Relaxed structures: MoMn2Al

Biaxial strain was applied to MoMn2Al in the (001) plane. Positive strain is tensile. The atoms and the rest of the lattice relaxed, so that the only stress is the imposed one.

MoMn2Al (Fm-3m), spin-polarized, relaxed in rVV10 (VASP):
{"group": "Fm-3m", "cell": {"a": 5.916}, "sites": [["Al", "4b", 0, 0, 0.5], ["Mn", "8c", 0.25, 0.25, 0.25], ["Mo", "4a", 0, 0, 0]]}

MoMn2Al (Fm-3m), spin-polarized, relaxed in vdW-DF2 (VASP):
{"group": "Fm-3m", "cell": {"a": 5.985}, "sites": [["Al", "4b", 0, 0, 0.5], ["Mn", "8c", 0.25, 0.25, 0.25], ["Mo", "4a", 0, 0, 0]]}

MoMn2Al (Fm-3m), spin-polarized, relaxed in LAK (VASP) (doubtful):
{"group": "Fm-3m", "cell": {"a": 6.258}, "sites": [["Al", "4b", 0, 0, 0.5], ["Mn", "8c", 0.25, 0.25, 0.25], ["Mo", "4a", 0, 0, 0]]}

MoMn2Al (Fm-3m), -1.5% biaxial strain in the (001) plane, spin-polarized, relaxed in r2SCAN (our DFT code) (doubtful):
{"group": "I4/mmm", "cell": {"a": 4.277, "c": 6.265}, "sites": [["Al", "2b", 0, 0, 0.5], ["Mn", "4d", 0, 0.5, 0.25], ["Mo", "2a", 0, 0, 0]]}

MoMn2Al (Fm-3m), -1.5% biaxial strain in the (001) plane, spin-polarized, relaxed in PBEsol (our DFT code):
{"group": "I4/mmm", "cell": {"a": 4.057, "c": 5.909}, "sites": [["Al", "2b", 0, 0, 0.5], ["Mn", "4d", 0, 0.5, 0.25], ["Mo", "2a", 0, 0, 0]]}

MoMn2Al (Fm-3m), -1.5% biaxial strain in the (001) plane, spin-polarized, relaxed in rVV10 (VASP):
{"group": "I4/mmm", "cell": {"a": 4.12, "c": 6.004}, "sites": [["Al", "2b", 0, 0, 0.5], ["Mn", "4d", 0, 0.5, 0.25], ["Mo", "2a", 0, 0, 0]]}

MoMn2Al (Fm-3m), -1.5% biaxial strain in the (001) plane, spin-polarized, relaxed in LAK (VASP) (doubtful):
{"group": "I4/mmm", "cell": {"a": 4.359, "c": 6.383}, "sites": [["Al", "2b", 0, 0, 0.5], ["Mn", "4d", 0, 0.5, 0.25], ["Mo", "2a", 0, 0, 0]]}

MoMn2Al (Fm-3m), -3% biaxial strain in the (001) plane, spin-polarized, relaxed in r2SCAN (our DFT code) (doubtful):
{"group": "I4/mmm", "cell": {"a": 4.212, "c": 6.407}, "sites": [["Al", "2b", 0, 0, 0.5], ["Mn", "4d", 0, 0.5, 0.25], ["Mo", "2a", 0, 0, 0]]}

MoMn2Al (Fm-3m), -3% biaxial strain in the (001) plane, spin-polarized, relaxed in PBEsol (our DFT code):
{"group": "I4/mmm", "cell": {"a": 3.995, "c": 6.006}, "sites": [["Al", "2b", 0, 0, 0.5], ["Mn", "4d", 0, 0.5, 0.25], ["Mo", "2a", 0, 0, 0]]}

MoMn2Al (Fm-3m), -3% biaxial strain in the (001) plane, spin-polarized, relaxed in rVV10 (VASP):
{"group": "I4/mmm", "cell": {"a": 4.057, "c": 6.106}, "sites": [["Al", "2b", 0, 0, 0.5], ["Mn", "4d", 0, 0.5, 0.25], ["Mo", "2a", 0, 0, 0]]}

MoMn2Al (Fm-3m), -3% biaxial strain in the (001) plane, spin-polarized, relaxed in LAK (VASP) (doubtful):
{"group": "I4/mmm", "cell": {"a": 4.292, "c": 6.536}, "sites": [["Al", "2b", 0, 0, 0.5], ["Mn", "4d", 0, 0.5, 0.25], ["Mo", "2a", 0, 0, 0]]}

MoMn2Al (Fm-3m), -4.5% biaxial strain in the (001) plane, spin-polarized, relaxed in r2SCAN (our DFT code) (doubtful):
{"group": "I4/mmm", "cell": {"a": 4.147, "c": 6.559}, "sites": [["Al", "2b", 0, 0, 0.5], ["Mn", "4d", 0, 0.5, 0.25], ["Mo", "2a", 0, 0, 0]]}

MoMn2Al (Fm-3m), -4.5% biaxial strain in the (001) plane, spin-polarized, relaxed in PBEsol (our DFT code):
{"group": "I4/mmm", "cell": {"a": 3.933, "c": 6.119}, "sites": [["Al", "2b", 0, 0, 0.5], ["Mn", "4d", 0, 0.5, 0.25], ["Mo", "2a", 0, 0, 0]]}

MoMn2Al (Fm-3m), -4.5% biaxial strain in the (001) plane, spin-polarized, relaxed in rVV10 (VASP):
{"group": "I4/mmm", "cell": {"a": 3.995, "c": 6.225}, "sites": [["Al", "2b", 0, 0, 0.5], ["Mn", "4d", 0, 0.5, 0.25], ["Mo", "2a", 0, 0, 0]]}

MoMn2Al (Fm-3m), -4.5% biaxial strain in the (001) plane, spin-polarized, relaxed in vdW-DF2 (VASP):
{"group": "I4/mmm", "cell": {"a": 4.041, "c": 6.306}, "sites": [["Al", "2b", 0, 0, 0.5], ["Mn", "4d", 0, 0.5, 0.25], ["Mo", "2a", 0, 0, 0]]}

MoMn2Al (Fm-3m), -4.5% biaxial strain in the (001) plane, spin-polarized, relaxed in LAK (VASP) (doubtful):
{"group": "I4/mmm", "cell": {"a": 4.226, "c": 6.691}, "sites": [["Al", "2b", 0, 0, 0.5], ["Mn", "4d", 0, 0.5, 0.25], ["Mo", "2a", 0, 0, 0]]}

MoMn2Al (Fm-3m), -4.5% biaxial strain in the (001) plane, other dimensions held, spin-polarized, relaxed in r2SCAN (our DFT code) (doubtful):
{"group": "I4/mmm", "cell": {"a": 4.147, "c": 6.141}, "sites": [["Al", "2b", 0, 0, 0.5], ["Mn", "4d", 0, 0.5, 0.25], ["Mo", "2a", 0, 0, 0]]}

MoMn2Al (Fm-3m), -4.5% biaxial strain in the (001) plane, other dimensions held, spin-polarized, relaxed in PBEsol (our DFT code):
{"group": "I4/mmm", "cell": {"a": 3.933, "c": 5.824}, "sites": [["Al", "2b", 0, 0, 0.5], ["Mn", "4d", 0, 0.5, 0.25], ["Mo", "2a", 0, 0, 0]]}

MoMn2Al (Fm-3m), -4.5% biaxial strain in the (001) plane, other dimensions held, spin-polarized, relaxed in rVV10 (VASP):
{"group": "I4/mmm", "cell": {"a": 3.995, "c": 5.916}, "sites": [["Al", "2b", 0, 0, 0.5], ["Mn", "4d", 0, 0.5, 0.25], ["Mo", "2a", 0, 0, 0]]}

MoMn2Al (Fm-3m), -4.5% biaxial strain in the (001) plane, other dimensions held, spin-polarized, relaxed in LAK (VASP) (doubtful):
{"group": "I4/mmm", "cell": {"a": 4.226, "c": 6.258}, "sites": [["Al", "2b", 0, 0, 0.5], ["Mn", "4d", 0, 0.5, 0.25], ["Mo", "2a", 0, 0, 0]]}
